Relaxed structures: Ag2AuTlTiS4

In Ag2AuTlTiS4, every S atom was replaced by O, Se or Te. Each began in the structure of Ag2AuTlTiS4, and the atoms and the lattice relaxed within its symmetry.

Ag2AuTlTiS4 (P-42m), relaxed in HSE06 (our DFT code):
{"group": "P-42m", "cell": {"a": 6.254, "c": 6.005}, "sites": [["Ag", "2f", 0, 0.5, 0.5], ["Au", "1d", 0.5, 0.5, 0], ["S", "4n", 0.2877, 0.2877, 0.7174], ["Ti", "1b", 0.5, 0.5, 0.5], ["Tl", "1a", 0, 0, 0]]}

Ag2AuTlTiS4 (P-42m), relaxed in mBEEF (VASP):
{"group": "P-42m", "cell": {"a": 6.271, "c": 5.945}, "sites": [["Ag", "2f", 0, 0.5, 0.5], ["Au", "1d", 0.5, 0.5, 0], ["S", "4n", 0.2881, 0.2881, 0.7201], ["Ti", "1b", 0.5, 0.5, 0.5], ["Tl", "1a", 0, 0, 0]]}

Ag2AuTlTiS4 (P-42m), relaxed in TPSS (VASP):
{"group": "P-42m", "cell": {"a": 6.247, "c": 6.02}, "sites": [["Ag", "2f", 0, 0.5, 0.5], ["Au", "1d", 0.5, 0.5, 0], ["S", "4n", 0.2848, 0.2848, 0.7188], ["Ti", "1b", 0.5, 0.5, 0.5], ["Tl", "1a", 0, 0, 0]]}

Ag2AuTlTiS4 (P-42m), relaxed in HSE12 (our DFT code):
{"group": "P-42m", "cell": {"a": 6.259, "c": 6.004}, "sites": [["Ag", "2f", 0, 0.5, 0.5], ["Au", "1d", 0.5, 0.5, 0], ["S", "4n", 0.2883, 0.2883, 0.7168], ["Ti", "1b", 0.5, 0.5, 0.5], ["Tl", "1a", 0, 0, 0]]}

Ag2AuTlTiS4 (P-42m), relaxed in optB88-vdW (CP2K):
{"group": "P-42m", "cell": {"a": 6.256, "c": 6.008}, "sites": [["Ag", "2f", 0, 0.5, 0.5], ["Au", "1d", 0.5, 0.5, 0], ["S", "4n", 0.2845, 0.2845, 0.72], ["Ti", "1b", 0.5, 0.5, 0.5], ["Tl", "1a", 0, 0, 0]]}

Ag2AuTlTiO4 (P-42m), unstable to distortion according to a learned potential, relaxed in PBEsol (our DFT code):
{"group": "P-42m", "cell": {"a": 5.561, "c": 5.523}, "sites": [["Ag", "2f", 0, 0.5, 0.5], ["Au", "1d", 0.5, 0.5, 0], ["O", "4n", 0.3038, 0.3038, 0.6914], ["Ti", "1b", 0.5, 0.5, 0.5], ["Tl", "1a", 0, 0, 0]]}

Ag2AuTlTiO4 (P-42m), unstable to distortion according to a learned potential, relaxed in r2SCAN (our DFT code):
{"group": "P-42m", "cell": {"a": 5.641, "c": 5.601}, "sites": [["Ag", "2f", 0, 0.5, 0.5], ["Au", "1d", 0.5, 0.5, 0], ["O", "4n", 0.3077, 0.3077, 0.6877], ["Ti", "1b", 0.5, 0.5, 0.5], ["Tl", "1a", 0, 0, 0]]}

Ag2AuTlTiO4 (P-42m), unstable to distortion according to a learned potential, relaxed in mBEEF (VASP):
{"group": "P-42m", "cell": {"a": 5.732, "c": 5.627}, "sites": [["Ag", "2f", 0, 0.5, 0.5], ["Au", "1d", 0.5, 0.5, 0], ["O", "4n", 0.3113, 0.3113, 0.685], ["Ti", "1b", 0.5, 0.5, 0.5], ["Tl", "1a", 0, 0, 0]]}

Ag2AuTlTiO4 (P-42m), unstable to distortion according to a learned potential, relaxed in TPSS (VASP):
{"group": "P-42m", "cell": {"a": 5.676, "c": 5.619}, "sites": [["Ag", "2f", 0, 0.5, 0.5], ["Au", "1d", 0.5, 0.5, 0], ["O", "4n", 0.3059, 0.3059, 0.6888], ["Ti", "1b", 0.5, 0.5, 0.5], ["Tl", "1a", 0, 0, 0]]}

Ag2AuTlTiO4 (P-42m), unstable to distortion according to a learned potential, relaxed in HSE12 (our DFT code):
{"group": "P-42m", "cell": {"a": 5.706, "c": 5.663}, "sites": [["Ag", "2f", 0, 0.5, 0.5], ["Au", "1d", 0.5, 0.5, 0], ["O", "4n", 0.3127, 0.3127, 0.6841], ["Ti", "1b", 0.5, 0.5, 0.5], ["Tl", "1a", 0, 0, 0]]}

Ag2AuTlTiSe4 (P-42m), relaxed in PBEsol (our DFT code):
{"group": "P-42m", "cell": {"a": 6.325, "c": 6.105}, "sites": [["Ag", "2f", 0, 0.5, 0.5], ["Au", "1d", 0.5, 0.5, 0], ["Se", "4n", 0.2774, 0.2774, 0.7256], ["Ti", "1b", 0.5, 0.5, 0.5], ["Tl", "1a", 0, 0, 0]]}

Ag2AuTlTiSe4 (P-42m), relaxed in r2SCAN (our DFT code):
{"group": "P-42m", "cell": {"a": 6.448, "c": 6.159}, "sites": [["Ag", "2f", 0, 0.5, 0.5], ["Au", "1d", 0.5, 0.5, 0], ["Se", "4n", 0.2805, 0.2805, 0.7236], ["Ti", "1b", 0.5, 0.5, 0.5], ["Tl", "1a", 0, 0, 0]]}

Ag2AuTlTiSe4 (P-42m), relaxed in mBEEF (VASP):
{"group": "P-42m", "cell": {"a": 6.489, "c": 6.106}, "sites": [["Ag", "2f", 0, 0.5, 0.5], ["Au", "1d", 0.5, 0.5, 0], ["Se", "4n", 0.2832, 0.2832, 0.7257], ["Ti", "1b", 0.5, 0.5, 0.5], ["Tl", "1a", 0, 0, 0]]}

Ag2AuTlTiSe4 (P-42m), relaxed in TPSS (VASP):
{"group": "P-42m", "cell": {"a": 6.49, "c": 6.198}, "sites": [["Ag", "2f", 0, 0.5, 0.5], ["Au", "1d", 0.5, 0.5, 0], ["Se", "4n", 0.2804, 0.2804, 0.7232], ["Ti", "1b", 0.5, 0.5, 0.5], ["Tl", "1a", 0, 0, 0]]}

Ag2AuTlTiSe4 (P-42m), relaxed in HSE12 (our DFT code):
{"group": "P-42m", "cell": {"a": 6.494, "c": 6.182}, "sites": [["Ag", "2f", 0, 0.5, 0.5], ["Au", "1d", 0.5, 0.5, 0], ["Se", "4n", 0.2837, 0.2837, 0.7214], ["Ti", "1b", 0.5, 0.5, 0.5], ["Tl", "1a", 0, 0, 0]]}

Ag2AuTlTiTe4 (P-42m), unstable to distortion according to a learned potential, relaxed in PBEsol (our DFT code):
{"group": "P-42m", "cell": {"a": 6.692, "c": 6.386}, "sites": [["Ag", "2f", 0, 0.5, 0.5], ["Au", "1d", 0.5, 0.5, 0], ["Te", "4n", 0.2723, 0.2723, 0.7324], ["Ti", "1b", 0.5, 0.5, 0.5], ["Tl", "1a", 0, 0, 0]]}

Ag2AuTlTiTe4 (P-42m), unstable to distortion according to a learned potential, relaxed in r2SCAN (our DFT code):
{"group": "P-42m", "cell": {"a": 6.827, "c": 6.44}, "sites": [["Ag", "2f", 0, 0.5, 0.5], ["Au", "1d", 0.5, 0.5, 0], ["Te", "4n", 0.2752, 0.2752, 0.7313], ["Ti", "1b", 0.5, 0.5, 0.5], ["Tl", "1a", 0, 0, 0]]}

Ag2AuTlTiTe4 (P-42m), unstable to distortion according to a learned potential, relaxed in mBEEF (VASP):
{"group": "P-42m", "cell": {"a": 6.794, "c": 6.385}, "sites": [["Ag", "2f", 0, 0.5, 0.5], ["Au", "1d", 0.5, 0.5, 0], ["Te", "4n", 0.2764, 0.2764, 0.7341], ["Ti", "1b", 0.5, 0.5, 0.5], ["Tl", "1a", 0, 0, 0]]}

Ag2AuTlTiTe4 (P-42m), unstable to distortion according to a learned potential, relaxed in TPSS (VASP):
{"group": "P-42m", "cell": {"a": 6.856, "c": 6.471}, "sites": [["Ag", "2f", 0, 0.5, 0.5], ["Au", "1d", 0.5, 0.5, 0], ["Te", "4n", 0.2753, 0.2753, 0.7307], ["Ti", "1b", 0.5, 0.5, 0.5], ["Tl", "1a", 0, 0, 0]]}

Ag2AuTlTiTe4 (P-42m), unstable to distortion according to a learned potential, relaxed in HSE12 (our DFT code):
{"group": "P-42m", "cell": {"a": 6.867, "c": 6.46}, "sites": [["Ag", "2f", 0, 0.5, 0.5], ["Au", "1d", 0.5, 0.5, 0], ["Te", "4n", 0.2781, 0.2781, 0.7292], ["Ti", "1b", 0.5, 0.5, 0.5], ["Tl", "1a", 0, 0, 0]]}

Ag2AuTlTiTe4 (P-42m), unstable to distortion according to a learned potential, relaxed in optB88-vdW (CP2K):
{"group": "P-42m", "cell": {"a": 6.906, "c": 6.479}, "sites": [["Ag", "2f", 0, 0.5, 0.5], ["Au", "1d", 0.5, 0.5, 0], ["Te", "4n", 0.2742, 0.2742, 0.7311], ["Ti", "1b", 0.5, 0.5, 0.5], ["Tl", "1a", 0, 0, 0]]}

Ag2AuTlTiSe4 (P-42m), held on the lattice of Ag2AuTlTiS4, relaxed in HSE06 (our DFT code):
{"group": "P-42m", "cell": {"a": 6.254, "c": 6.006}, "sites": [["Ag", "2f", 0, 0.5, 0.5], ["Au", "1d", 0.5, 0.5, 0], ["Se", "4n", 0.2764, 0.2764, 0.7265], ["Ti", "1b", 0.5, 0.5, 0.5], ["Tl", "1a", 0, 0, 0]]}

Ag2AuTlTiSe4 (P-42m), held on the lattice of Ag2AuTlTiS4, relaxed in PBEsol (our DFT code):
{"group": "P-42m", "cell": {"a": 6.086, "c": 5.919}, "sites": [["Ag", "2f", 0, 0.5, 0.5], ["Au", "1d", 0.5, 0.5, 0], ["Se", "4n", 0.2708, 0.2708, 0.73], ["Ti", "1b", 0.5, 0.5, 0.5], ["Tl", "1a", 0, 0, 0]]}

Ag2AuTlTiSe4 (P-42m), held on the lattice of Ag2AuTlTiS4, relaxed in r2SCAN (our DFT code):
{"group": "P-42m", "cell": {"a": 6.206, "c": 5.982}, "sites": [["Ag", "2f", 0, 0.5, 0.5], ["Au", "1d", 0.5, 0.5, 0], ["Se", "4n", 0.2739, 0.2739, 0.7282], ["Ti", "1b", 0.5, 0.5, 0.5], ["Tl", "1a", 0, 0, 0]]}

Ag2AuTlTiSe4 (P-42m), held on the lattice of Ag2AuTlTiS4, relaxed in mBEEF (VASP):
{"group": "P-42m", "cell": {"a": 6.272, "c": 5.944}, "sites": [["Ag", "2f", 0, 0.5, 0.5], ["Au", "1d", 0.5, 0.5, 0], ["Se", "4n", 0.277, 0.277, 0.7291], ["Ti", "1b", 0.5, 0.5, 0.5], ["Tl", "1a", 0, 0, 0]]}

Ag2AuTlTiSe4 (P-42m), held on the lattice of Ag2AuTlTiS4, relaxed in TPSS (VASP):
{"group": "P-42m", "cell": {"a": 6.247, "c": 6.02}, "sites": [["Ag", "2f", 0, 0.5, 0.5], ["Au", "1d", 0.5, 0.5, 0], ["Se", "4n", 0.2737, 0.2737, 0.7278], ["Ti", "1b", 0.5, 0.5, 0.5], ["Tl", "1a", 0, 0, 0]]}

Ag2AuTlTiSe4 (P-42m), held on the lattice of Ag2AuTlTiS4, relaxed in HSE12 (our DFT code):
{"group": "P-42m", "cell": {"a": 6.258, "c": 6.004}, "sites": [["Ag", "2f", 0, 0.5, 0.5], ["Au", "1d", 0.5, 0.5, 0], ["Se", "4n", 0.277, 0.277, 0.726], ["Ti", "1b", 0.5, 0.5, 0.5], ["Tl", "1a", 0, 0, 0]]}
